Orthorhombic Pd4Ag2AlGa from first principles

Pd4Ag2AlGa was derived from Pd2AgGa (P4/mmm) by making a 1 + 1 superlattice of Ga and Al (100) planes.

The geometry is from r2SCAN (our DFT code, 500 eV cutoff) under symmetry constraints. Values from the hybrid HSE06 (our DFT code), PBEsol (our DFT code) and the machine-learned potential SevenNet-l3i5 follow a separate relaxation.

Computing times, on virtual CPUs of a shared Intel Xeon server
Method | k-points | One run
r2SCAN (our DFT code) | 13×7×6 | 4.2 min on 2 CPUs
r2SCAN (VASP) | 13×7×6 | not given
PBEsol (our DFT code) | 13×7×6 | 1.9 min on 2 CPUs
r2SCAN+D3(BJ)-ATM (our DFT code) | 13×7×6 | 2.7 min on 1 CPU
HSE06 (our DFT code) | 12×7×6 | 2.6 min on 12 CPUs
SevenNet-l3i5 | n/a | 1.1 s on 1 CPU
One run is the wall time to compute the 8-atom cell from scratch, at fixed geometry with those k-points, plus any analysis of its bands, orbitals and charges, which differs between methods.

HSE06 tends to make a metal's bands too wide and its moments too large, so a GGA is often nearer to measurement. The density of states is a broadened average over interpolated bands, and can be 20% or more from the value at the Fermi level itself. The k-mesh alone can make changes of about 3% in the density of states, so its trend here is hardly resolved.

Method | Formation energy (eV/atom) | Volume per atom (Å³) | Bulk modulus (GPa) | Density of states within 0.4 eV of E_F (states/eV per atom)
r2SCAN | −0.542 | 15.12 | n/a | 0.28
HSE06 | −0.667 | 15.26 | n/a | 0.24
PBEsol | −0.536 | 14.79 | n/a | 0.29
SevenNet-l3i5 | −0.567 | 15.87 | 142 | n/a

It has no band gap in r2SCAN. It has none in HSE06 either.

At 0 K, SevenNet-l3i5 finds no imaginary vibration in a supercell of 64 atoms.

The crystal is orthorhombic, Pmmm (No. 47), with a = 2.927 Å, b = 5.847 Å, c = 7.069 Å. Its sites are Al 1h (1/2, 1/2, 1/2); Ga 1d (1/2, 0, 1/2); Pd 4u (0, 0.252, 0.282); Ag 1f (1/2, 1/2, 0), 1b (1/2, 0, 0).